Relaxed structures: Ti2RhSi2

In Ti2RhSi2, every Ti atom was replaced by V, Nb or Ta. Each began in the structure of Ti2RhSi2, and the atoms and the lattice relaxed within its symmetry.

Ti2RhSi2 (P4/mbm), relaxed in optB88-vdW (VASP):
{"group": "P4/mbm", "cell": {"a": 6.155, "c": 3.892}, "sites": [["Rh", "2b", 0, 0, 0.5], ["Si", "4h", 0.138, 0.362, 0.5], ["Ti", "4g", 0.1637, 0.6637, 0]]}

Ti2RhSi2 (P4/mbm), relaxed in r2SCAN+D3(BJ)-ATM (our DFT code):
{"group": "P4/mbm", "cell": {"a": 6.093, "c": 3.874}, "sites": [["Rh", "2b", 0, 0, 0.5], ["Si", "4h", 0.1379, 0.3621, 0.5], ["Ti", "4g", 0.1638, 0.6638, 0]]}

V2RhSi2 (P4/mbm), relaxed in PBEsol (our DFT code):
{"group": "P4/mbm", "cell": {"a": 6.11, "c": 3.48}, "sites": [["Rh", "2b", 0, 0, 0.5], ["Si", "4h", 0.1347, 0.3653, 0.5], ["V", "4g", 0.1656, 0.6656, 0]]}

V2RhSi2 (P4/mbm), relaxed in optB88-vdW (VASP):
{"group": "P4/mbm", "cell": {"a": 6.176, "c": 3.524}, "sites": [["Rh", "2b", 0, 0, 0.5], ["Si", "4h", 0.1344, 0.3656, 0.5], ["V", "4g", 0.1661, 0.6661, 0]]}

V2RhSi2 (P4/mbm), relaxed in r2SCAN+D3(BJ)-ATM (our DFT code):
{"group": "P4/mbm", "cell": {"a": 6.119, "c": 3.472}, "sites": [["Rh", "2b", 0, 0, 0.5], ["Si", "4h", 0.1342, 0.3658, 0.5], ["V", "4g", 0.1663, 0.6663, 0]]}

Nb2RhSi2 (P4/mbm), relaxed in PBEsol (our DFT code):
{"group": "P4/mbm", "cell": {"a": 6.239, "c": 3.781}, "sites": [["Nb", "4g", 0.1697, 0.6697, 0], ["Rh", "2b", 0, 0, 0.5], ["Si", "4h", 0.1336, 0.3664, 0.5]]}

Nb2RhSi2 (P4/mbm), relaxed in optB88-vdW (VASP):
{"group": "P4/mbm", "cell": {"a": 6.322, "c": 3.82}, "sites": [["Nb", "4g", 0.1706, 0.6706, 0], ["Rh", "2b", 0, 0, 0.5], ["Si", "4h", 0.1331, 0.3669, 0.5]]}

Nb2RhSi2 (P4/mbm), relaxed in r2SCAN+D3(BJ)-ATM (our DFT code):
{"group": "P4/mbm", "cell": {"a": 6.261, "c": 3.771}, "sites": [["Nb", "4g", 0.17, 0.67, 0], ["Rh", "2b", 0, 0, 0.5], ["Si", "4h", 0.1329, 0.3671, 0.5]]}

Ta2RhSi2 (P4/mbm), relaxed in PBEsol (our DFT code):
{"group": "P4/mbm", "cell": {"a": 6.213, "c": 3.786}, "sites": [["Rh", "2b", 0, 0, 0.5], ["Si", "4h", 0.1329, 0.3671, 0.5], ["Ta", "4g", 0.1695, 0.6695, 0]]}

Ta2RhSi2 (P4/mbm), relaxed in optB88-vdW (VASP):
{"group": "P4/mbm", "cell": {"a": 6.288, "c": 3.814}, "sites": [["Rh", "2b", 0, 0, 0.5], ["Si", "4h", 0.1323, 0.3677, 0.5], ["Ta", "4g", 0.1703, 0.6703, 0]]}

Ta2RhSi2 (P4/mbm), relaxed in r2SCAN+D3(BJ)-ATM (our DFT code):
{"group": "P4/mbm", "cell": {"a": 6.234, "c": 3.766}, "sites": [["Rh", "2b", 0, 0, 0.5], ["Si", "4h", 0.1322, 0.3678, 0.5], ["Ta", "4g", 0.1698, 0.6698, 0]]}

V2RhSi2 (P4/mbm), held on the lattice of Ti2RhSi2, spin-polarized, relaxed in r2SCAN (our DFT code):
{"group": "P4/mbm", "cell": {"a": 6.108, "c": 3.891}, "sites": [["Rh", "2b", 0, 0, 0.5], ["Si", "4h", 0.1383, 0.3617, 0.5], ["V", "4g", 0.1702, 0.6702, 0]]}

V2RhSi2 (P4/mbm), held on the lattice of Ti2RhSi2, spin-polarized, relaxed in PBEsol (our DFT code):
{"group": "P4/mbm", "cell": {"a": 6.091, "c": 3.856}, "sites": [["Rh", "2b", 0, 0, 0.5], ["Si", "4h", 0.139, 0.361, 0.5], ["V", "4g", 0.1575, 0.6575, 0]]}

V2RhSi2 (P4/mbm), held on the lattice of Ti2RhSi2, spin-polarized, relaxed in optB88-vdW (VASP):
{"group": "P4/mbm", "cell": {"a": 6.155, "c": 3.892}, "sites": [["Rh", "2b", 0, 0, 0.5], ["Si", "4h", 0.1394, 0.3606, 0.5], ["V", "4g", 0.1559, 0.6559, 0]]}

V2RhSi2 (P4/mbm), held on the lattice of Ti2RhSi2, spin-polarized, relaxed in r2SCAN+D3(BJ)-ATM (our DFT code):
{"group": "P4/mbm", "cell": {"a": 6.092, "c": 3.874}, "sites": [["Rh", "2b", 0, 0, 0.5], ["Si", "4h", 0.1382, 0.3618, 0.5], ["V", "4g", 0.1699, 0.6699, 0]]}
